NaLiS (F-43m)

The starting structure is that of Li2S (Fm-3m), with half of the Li replaced by Na in one ordered arrangement.

The geometry is from PBE (VASP, 520 eV cutoff) under symmetry constraints. Single-point runs followed with G0W0@LDA (ABINIT). Values from the machine-learned potential SevenNet-l3i5 and rSCAN (GPAW) follow a separate relaxation.

Computing times, on virtual CPUs of a shared server
Method | k-points | One run
PBE (VASP) | 8×8×8 | not given
rSCAN (GPAW) | 8×8×8 | 29 s on 2 CPUs
HSE06@PBE (GPAW) | 5×5×5 | 35 s on 1 CPU
G0W0@LDA (ABINIT) | 4×4×4 | not given
SevenNet-l3i5 | n/a | under 1 s on 1 CPU
One run is the wall time to compute the 3-atom cell from scratch, at fixed geometry with those k-points, plus any analysis of its bands, orbitals and charges, which differs between methods.

The G0W0@LDA gap is rough, as its k-mesh is coarse. The formation energy's elemental references include the S8 molecule.

Property | Method and value
Band gap (eV) | PBE gives 3.09, G0W0@LDA gives 4.78, rSCAN gives 3.67
Formation energy (eV/atom) | PBE gives −1.138, SevenNet-l3i5 gives −1.147, rSCAN gives −1.322
Volume per atom (Å³) | PBE gives 19.93, SevenNet-l3i5 gives 19.86, rSCAN gives 19.65
Mean static permittivity | PBE gives 8.3
Bulk modulus (GPa) | PBE gives 33, SevenNet-l3i5 gives 32, rSCAN gives 35
Harmonic-mean electron mass (m_e) | PBE gives 0.334, rSCAN gives 0.346
Harmonic-mean hole mass (m_e) | PBE gives 0.91, rSCAN gives 0.95
Long-wavelength refractive index | PBE gives 1.90
Shear modulus (GPa) | PBE gives 12, SevenNet-l3i5 gives 12, rSCAN gives 15

In PBE the gap is direct; the valence edge is mainly S p; the conduction edge is mainly S s and Na s.

At 0 K, PBE finds no imaginary vibration at the zone centre.

{"space_group": "F-43m (No. 216)", "abc_angstrom": [6.207, 6.207, 6.207], "angles": [90, 90, 90], "sites": [["Li", "4c", 0.25, 0.25, 0.25], ["Na", "4d", 0.25, 0.25, 0.75], ["S", "4a", 0, 0, 0]]}